Relaxed structures: Ti2GeC

In Ti2GeC, every Ti atom was replaced by Sc or Zr. Each began in the structure of Ti2GeC, and the atoms and the lattice relaxed within its symmetry.

Ti2GeC (R3m), relaxed in LDA (VASP):
{"group": "R3m", "cell": {"a": 3.015, "c": 19.421}, "sites": [["C", "3a", 0, 0, 0.3885], ["Ge", "3a", 0, 0, 0.5568], ["Ti", "3a", 0, 0, 0.7818], ["Ti", "3a", 0, 0, 0.9967]]}

Ti2GeC (R3m), relaxed in r2SCAN-L (VASP):
{"group": "R3m", "cell": {"a": 3.074, "c": 19.676}, "sites": [["C", "3a", 0, 0, 0.6118], ["Ge", "3a", 0, 0, 0.443], ["Ti", "3a", 0, 0, 0.003], ["Ti", "3a", 0, 0, 0.2184]]}

Ti2GeC (R3m), relaxed in HISS (our DFT code):
{"group": "R3m", "cell": {"a": 3.037, "c": 19.52}, "sites": [["C", "3a", 0, 0, 0.6116], ["Ge", "3a", 0, 0, 0.4431], ["Ti", "3a", 0, 0, 0.0027], ["Ti", "3a", 0, 0, 0.2188]]}

Sc2GeC (R3m), relaxed in PBEsol (our DFT code):
{"group": "R3m", "cell": {"a": 3.263, "c": 21.116}, "sites": [["C", "3a", 0, 0, 0.3886], ["Ge", "3a", 0, 0, 0.5563], ["Sc", "3a", 0, 0, 0.7812], ["Sc", "3a", 0, 0, 0.9977]]}

Sc2GeC (R3m), relaxed in LDA (VASP):
{"group": "R3m", "cell": {"a": 3.237, "c": 20.905}, "sites": [["C", "3a", 0, 0, 0.3886], ["Ge", "3a", 0, 0, 0.5563], ["Sc", "3a", 0, 0, 0.7815], ["Sc", "3a", 0, 0, 0.9974]]}

Sc2GeC (R3m), relaxed in r2SCAN-L (VASP):
{"group": "R3m", "cell": {"a": 3.304, "c": 21.126}, "sites": [["C", "3a", 0, 0, 0.3885], ["Ge", "3a", 0, 0, 0.5564], ["Sc", "3a", 0, 0, 0.7814], ["Sc", "3a", 0, 0, 0.9975]]}

Sc2GeC (R3m), relaxed in r2SCAN+SOC (our DFT code):
{"group": "R3m", "cell": {"a": 3.3, "c": 21.174}, "sites": [["C", "3a", 0, 0, 0.6115], ["Ge", "3a", 0, 0, 0.4436], ["Sc", "3a", 0, 0, 0.0025], ["Sc", "3a", 0, 0, 0.2187]]}

Sc2GeC (R3m), relaxed in HSE06 (our DFT code):
{"group": "R3m", "cell": {"a": 3.292, "c": 21.235}, "sites": [["C", "3a", 0, 0, 0.6114], ["Ge", "3a", 0, 0, 0.4437], ["Sc", "3a", 0, 0, 0.002], ["Sc", "3a", 0, 0, 0.219]]}

Zr2GeC (R3m), relaxed in PBEsol (our DFT code):
{"group": "R3m", "cell": {"a": 3.278, "c": 20.82}, "sites": [["C", "3a", 0, 0, 0.6116], ["Ge", "3a", 0, 0, 0.4432], ["Zr", "3a", 0, 0, 0.0054], ["Zr", "3a", 0, 0, 0.2161]]}

Zr2GeC (R3m), relaxed in LDA (VASP):
{"group": "R3m", "cell": {"a": 3.262, "c": 20.672}, "sites": [["C", "3a", 0, 0, 0.6116], ["Ge", "3a", 0, 0, 0.4432], ["Zr", "3a", 0, 0, 0.0056], ["Zr", "3a", 0, 0, 0.2158]]}

Zr2GeC (R3m), relaxed in r2SCAN-L (VASP):
{"group": "R3m", "cell": {"a": 3.323, "c": 20.867}, "sites": [["C", "3a", 0, 0, 0.3881], ["Ge", "3a", 0, 0, 0.5569], ["Zr", "3a", 0, 0, 0.7841], ["Zr", "3a", 0, 0, 0.9946]]}

Zr2GeC (R3m), relaxed in r2SCAN+SOC (our DFT code):
{"group": "R3m", "cell": {"a": 3.319, "c": 20.863}, "sites": [["C", "3a", 0, 0, 0.6119], ["Ge", "3a", 0, 0, 0.4431], ["Zr", "3a", 0, 0, 0.0053], ["Zr", "3a", 0, 0, 0.216]]}

Zr2GeC (R3m), relaxed in HISS (our DFT code):
{"group": "R3m", "cell": {"a": 3.298, "c": 20.817}, "sites": [["C", "3a", 0, 0, 0.3882], ["Ge", "3a", 0, 0, 0.5569], ["Zr", "3a", 0, 0, 0.7834], ["Zr", "3a", 0, 0, 0.9953]]}

Zr2GeC (R3m), relaxed in HSE06 (our DFT code):
{"group": "R3m", "cell": {"a": 3.301, "c": 20.887}, "sites": [["C", "3a", 0, 0, 0.6117], ["Ge", "3a", 0, 0, 0.4431], ["Zr", "3a", 0, 0, 0.0047], ["Zr", "3a", 0, 0, 0.2167]]}

Zr2GeC (R3m), held on the lattice of Ti2GeC, relaxed in r2SCAN (our DFT code):
{"group": "R3m", "cell": {"a": 3.066, "c": 19.662}, "sites": [["C", "3a", 0, 0, 0.3887], ["Ge", "3a", 0, 0, 0.5565], ["Zr", "3a", 0, 0, 0.7869], ["Zr", "3a", 0, 0, 0.9916]]}

Zr2GeC (R3m), held on the lattice of Ti2GeC, relaxed in PBEsol (our DFT code):
{"group": "R3m", "cell": {"a": 3.037, "c": 19.59}, "sites": [["C", "3a", 0, 0, 0.3889], ["Ge", "3a", 0, 0, 0.5564], ["Zr", "3a", 0, 0, 0.7869], ["Zr", "3a", 0, 0, 0.9915]]}

Zr2GeC (R3m), held on the lattice of Ti2GeC, relaxed in LDA (VASP):
{"group": "R3m", "cell": {"a": 3.015, "c": 19.422}, "sites": [["C", "3a", 0, 0, 0.3889], ["Ge", "3a", 0, 0, 0.5564], ["Zr", "3a", 0, 0, 0.7872], ["Zr", "3a", 0, 0, 0.9912]]}

Zr2GeC (R3m), held on the lattice of Ti2GeC, relaxed in r2SCAN-L (VASP):
{"group": "R3m", "cell": {"a": 3.074, "c": 19.675}, "sites": [["C", "3a", 0, 0, 0.6113], ["Ge", "3a", 0, 0, 0.4434], ["Zr", "3a", 0, 0, 0.0084], ["Zr", "3a", 0, 0, 0.213]]}

Zr2GeC (R3m), held on the lattice of Ti2GeC, relaxed in r2SCAN+SOC (our DFT code):
{"group": "R3m", "cell": {"a": 3.065, "c": 19.661}, "sites": [["C", "3a", 0, 0, 0.6113], ["Ge", "3a", 0, 0, 0.4435], ["Zr", "3a", 0, 0, 0.0084], ["Zr", "3a", 0, 0, 0.2131]]}

Zr2GeC (R3m), held on the lattice of Ti2GeC, relaxed in HSE06 (our DFT code):
{"group": "R3m", "cell": {"a": 3.05, "c": 19.604}, "sites": [["C", "3a", 0, 0, 0.3887], ["Ge", "3a", 0, 0, 0.5565], ["Zr", "3a", 0, 0, 0.7866], ["Zr", "3a", 0, 0, 0.992]]}
